Relaxed structures: MnZrO3

In MnZrO3, one Mn atom in 8 was replaced by Ga or In. All runs used one cell of 40 atoms, in which the atoms and the lattice relaxed.

MnZrO3 (R3c), spin-polarized, relaxed in PBE (VASP):
{"group": "R3c", "cell": {"a": 5.405, "c": 14.592}, "sites": [["Mn", "6a", 0, 0, 0.4878], ["O", "18b", 0.0392, 0.3542, 0.2699], ["Zr", "6a", 0, 0, 0.203]]}

Ga substituting for Mn in MnZrO3 (R3c), 1 in 8, spin-polarized, relaxed in PBE (VASP):
{"group": "R3", "cell": {"a": 10.79, "c": 14.58}, "sites": [["Ga", "3a", 0, 0, 0.5034], ["Mn", "3a", 0, 0, 0.0109], ["Mn", "9b", 0.002, 0.5031, 0.5123], ["Mn", "9b", 0.0026, 0.5046, 0.0154], ["O", "9b", 0.0184, 0.3403, 0.7293], ["O", "9b", 0.0189, 0.1796, 0.2304], ["O", "9b", 0.02, 0.8423, 0.7318], ["O", "9b", 0.0219, 0.6804, 0.2319], ["O", "9b", 0.1518, 0.1411, 0.3998], ["O", "9b", 0.1568, 0.6771, 0.7294], ["O", "9b", 0.1589, 0.0109, 0.8969], ["O", "9b", 0.1688, 0.4978, 0.2244], ["Zr", "3a", 0, 0, 0.2949], ["Zr", "3a", 0, 0, 0.7984], ["Zr", "9b", 0.0027, 0.5003, 0.7971], ["Zr", "9b", 0.0033, 0.5009, 0.2972]]}

In substituting for Mn in MnZrO3 (R3c), 1 in 8, spin-polarized, relaxed in PBE (VASP):
{"group": "R3", "cell": {"a": 10.908, "c": 14.591}, "sites": [["In", "3a", 0, 0, 0.5246], ["Mn", "3a", 0, 0, 0.0091], ["Mn", "9b", 0.0008, 0.4974, 0.0134], ["Mn", "9b", 0.1644, 0.3336, 0.8469], ["O", "9b", 0.0177, 0.6737, 0.2276], ["O", "9b", 0.0188, 0.1722, 0.2291], ["O", "9b", 0.0195, 0.8433, 0.7265], ["O", "9b", 0.0234, 0.3459, 0.7315], ["O", "9b", 0.1402, 0.4588, 0.2338], ["O", "9b", 0.1538, 0.0084, 0.8951], ["O", "9b", 0.161, 0.6783, 0.7294], ["O", "9b", 0.1618, 0.1489, 0.3956], ["Zr", "3a", 0, 0, 0.2982], ["Zr", "3a", 0, 0, 0.7935], ["Zr", "9b", 0.0055, 0.5038, 0.7967], ["Zr", "9b", 0.168, 0.8287, 0.6309]]}
